Relaxed structures: KBiO2

In KBiO2, every Bi atom was replaced by As or Sb. Each began in the structure of KBiO2, and the atoms and the lattice relaxed within its symmetry.

KAsO2 (R-3m), unstable to distortion according to a learned potential, relaxed in PBEsol:
{"group": "R-3m", "cell": {"a": 3.275, "c": 18.185}, "sites": [["As", "3a", 0, 0, 0], ["K", "3b", 0, 0, 0.5], ["O", "6c", 0, 0, 0.2699]]}

KAsO2 (R-3m), unstable to distortion according to a learned potential, relaxed in r2SCAN:
{"group": "R-3m", "cell": {"a": 3.289, "c": 18.284}, "sites": [["As", "3a", 0, 0, 0], ["K", "3b", 0, 0, 0.5], ["O", "6c", 0, 0, 0.2703]]}

KSbO2 (R-3m), unstable to distortion according to a learned potential, relaxed in PBEsol:
{"group": "R-3m", "cell": {"a": 3.502, "c": 18.485}, "sites": [["K", "3b", 0, 0, 0.5], ["O", "6c", 0, 0, 0.2664], ["Sb", "3a", 0, 0, 0]]}

KSbO2 (R-3m), unstable to distortion according to a learned potential, relaxed in r2SCAN:
{"group": "R-3m", "cell": {"a": 3.521, "c": 18.534}, "sites": [["K", "3b", 0, 0, 0.5], ["O", "6c", 0, 0, 0.2671], ["Sb", "3a", 0, 0, 0]]}
